Relaxed structures: YHf2N3

In YHf2N3, every Hf atom was replaced by Ti, Zr or Sn. Each began in the structure of YHf2N3, and the atoms and the lattice relaxed within its symmetry.

YHf2N3 (P-3m1), relaxed in AM05+SOC (VASP):
{"group": "P-3m1", "cell": {"a": 3.234, "c": 8.015}, "sites": [["Hf", "2d", "1/3", "2/3", 0.3383], ["N", "1b", 0, 0, 0.5], ["N", "2d", "1/3", "2/3", 0.8123], ["Y", "1a", 0, 0, 0]]}

YHf2N3 (P-3m1), relaxed in vdW-DF2 (VASP):
{"group": "P-3m1", "cell": {"a": 3.332, "c": 8.244}, "sites": [["Hf", "2d", "1/3", "2/3", 0.3377], ["N", "1b", 0, 0, 0.5], ["N", "2d", "1/3", "2/3", 0.8119], ["Y", "1a", 0, 0, 0]]}

YHf2N3 (P-3m1), relaxed in HISS (our DFT code):
{"group": "P-3m1", "cell": {"a": 3.251, "c": 8.052}, "sites": [["Hf", "2d", "1/3", "2/3", 0.3379], ["N", "1b", 0, 0, 0.5], ["N", "2d", "1/3", "2/3", 0.8129], ["Y", "1a", 0, 0, 0]]}

YTi2N3 (P-3m1), relaxed in vdW-DF2 (VASP):
{"group": "P-3m1", "cell": {"a": 3.212, "c": 7.848}, "sites": [["N", "1b", 0, 0, 0.5], ["N", "2d", "1/3", "2/3", 0.8072], ["Ti", "2d", "1/3", "2/3", 0.3482], ["Y", "1a", 0, 0, 0]]}

YTi2N3 (P-3m1), relaxed in r2SCAN+SOC (our DFT code):
{"group": "P-3m1", "cell": {"a": 3.13, "c": 7.726}, "sites": [["N", "1b", 0, 0, 0.5], ["N", "2d", "1/3", "2/3", 0.8043], ["Ti", "2d", "1/3", "2/3", 0.3468], ["Y", "1a", 0, 0, 0]]}

YTi2N3 (P-3m1), relaxed in HISS (our DFT code):
{"group": "P-3m1", "cell": {"a": 3.101, "c": 7.676}, "sites": [["N", "1b", 0, 0, 0.5], ["N", "2d", "1/3", "2/3", 0.8031], ["Ti", "2d", "1/3", "2/3", 0.3469], ["Y", "1a", 0, 0, 0]]}

YTi2N3 (P-3m1), relaxed in HSE06 (our DFT code):
{"group": "P-3m1", "cell": {"a": 3.111, "c": 7.691}, "sites": [["N", "1b", 0, 0, 0.5], ["N", "2d", "1/3", "2/3", 0.8035], ["Ti", "2d", "1/3", "2/3", 0.3468], ["Y", "1a", 0, 0, 0]]}

YZr2N3 (P-3m1), relaxed in vdW-DF2 (VASP):
{"group": "P-3m1", "cell": {"a": 3.369, "c": 8.288}, "sites": [["N", "1b", 0, 0, 0.5], ["N", "2d", "1/3", "2/3", 0.8195], ["Y", "1a", 0, 0, 0], ["Zr", "2d", "1/3", "2/3", 0.3393]]}

YZr2N3 (P-3m1), relaxed in HISS (our DFT code):
{"group": "P-3m1", "cell": {"a": 3.28, "c": 8.075}, "sites": [["N", "1b", 0, 0, 0.5], ["N", "2d", "1/3", "2/3", 0.8186], ["Y", "1a", 0, 0, 0], ["Zr", "2d", "1/3", "2/3", 0.3402]]}

YSn2N3 (P-3m1), unstable to distortion according to a learned potential, relaxed in PBEsol (our DFT code):
{"group": "P-3m1", "cell": {"a": 3.432, "c": 8.349}, "sites": [["N", "1b", 0, 0, 0.5], ["N", "2d", "1/3", "2/3", 0.8404], ["Sn", "2d", "1/3", "2/3", 0.3344], ["Y", "1a", 0, 0, 0]]}

YSn2N3 (P-3m1), unstable to distortion according to a learned potential, relaxed in AM05+SOC (VASP):
{"group": "P-3m1", "cell": {"a": 3.425, "c": 8.342}, "sites": [["N", "1b", 0, 0, 0.5], ["N", "2d", "1/3", "2/3", 0.8398], ["Sn", "2d", "1/3", "2/3", 0.3349], ["Y", "1a", 0, 0, 0]]}

YSn2N3 (P-3m1), unstable to distortion according to a learned potential, relaxed in vdW-DF2 (VASP):
{"group": "P-3m1", "cell": {"a": 3.568, "c": 8.647}, "sites": [["N", "1b", 0, 0, 0.5], ["N", "2d", "1/3", "2/3", 0.8449], ["Sn", "2d", "1/3", "2/3", 0.3327], ["Y", "1a", 0, 0, 0]]}

YSn2N3 (P-3m1), unstable to distortion according to a learned potential, relaxed in r2SCAN+SOC (our DFT code):
{"group": "P-3m1", "cell": {"a": 3.451, "c": 8.383}, "sites": [["N", "1b", 0, 0, 0.5], ["N", "2d", "1/3", "2/3", 0.8391], ["Sn", "2d", "1/3", "2/3", 0.335], ["Y", "1a", 0, 0, 0]]}

YSn2N3 (P-3m1), unstable to distortion according to a learned potential, relaxed in HISS (our DFT code):
{"group": "P-3m1", "cell": {"a": 3.422, "c": 8.32}, "sites": [["N", "1b", 0, 0, 0.5], ["N", "2d", "1/3", "2/3", 0.8369], ["Sn", "2d", "1/3", "2/3", 0.336], ["Y", "1a", 0, 0, 0]]}

YSn2N3 (P-3m1), unstable to distortion according to a learned potential, relaxed in HSE06 (our DFT code):
{"group": "P-3m1", "cell": {"a": 3.436, "c": 8.36}, "sites": [["N", "1b", 0, 0, 0.5], ["N", "2d", "1/3", "2/3", 0.8384], ["Sn", "2d", "1/3", "2/3", 0.3354], ["Y", "1a", 0, 0, 0]]}

YTi2N3 (P-3m1), held on the lattice of YHf2N3, relaxed in r2SCAN (our DFT code):
{"group": "P-3m1", "cell": {"a": 3.263, "c": 8.086}, "sites": [["N", "1b", 0, 0, 0.5], ["N", "2d", "1/3", "2/3", 0.8068], ["Ti", "2d", "1/3", "2/3", 0.348], ["Y", "1a", 0, 0, 0]]}

YTi2N3 (P-3m1), held on the lattice of YHf2N3, relaxed in PBEsol (our DFT code):
{"group": "P-3m1", "cell": {"a": 3.243, "c": 8.033}, "sites": [["N", "1b", 0, 0, 0.5], ["N", "2d", "1/3", "2/3", 0.8053], ["Ti", "2d", "1/3", "2/3", 0.3472], ["Y", "1a", 0, 0, 0]]}

YTi2N3 (P-3m1), held on the lattice of YHf2N3, relaxed in vdW-DF2 (VASP):
{"group": "P-3m1", "cell": {"a": 3.332, "c": 8.243}, "sites": [["N", "1b", 0, 0, 0.5], ["N", "2d", "1/3", "2/3", 0.8103], ["Ti", "2d", "1/3", "2/3", 0.3494], ["Y", "1a", 0, 0, 0]]}

YTi2N3 (P-3m1), held on the lattice of YHf2N3, relaxed in r2SCAN+SOC (our DFT code):
{"group": "P-3m1", "cell": {"a": 3.261, "c": 8.083}, "sites": [["N", "1b", 0, 0, 0.5], ["N", "2d", "1/3", "2/3", 0.8069], ["Ti", "2d", "1/3", "2/3", 0.3481], ["Y", "1a", 0, 0, 0]]}

YTi2N3 (P-3m1), held on the lattice of YHf2N3, relaxed in HISS (our DFT code):
{"group": "P-3m1", "cell": {"a": 3.251, "c": 8.052}, "sites": [["N", "1b", 0, 0, 0.5], ["N", "2d", "1/3", "2/3", 0.8061], ["Ti", "2d", "1/3", "2/3", 0.3494], ["Y", "1a", 0, 0, 0]]}

YTi2N3 (P-3m1), held on the lattice of YHf2N3, relaxed in HSE06 (our DFT code):
{"group": "P-3m1", "cell": {"a": 3.258, "c": 8.067}, "sites": [["N", "1b", 0, 0, 0.5], ["N", "2d", "1/3", "2/3", 0.8062], ["Ti", "2d", "1/3", "2/3", 0.3489], ["Y", "1a", 0, 0, 0]]}
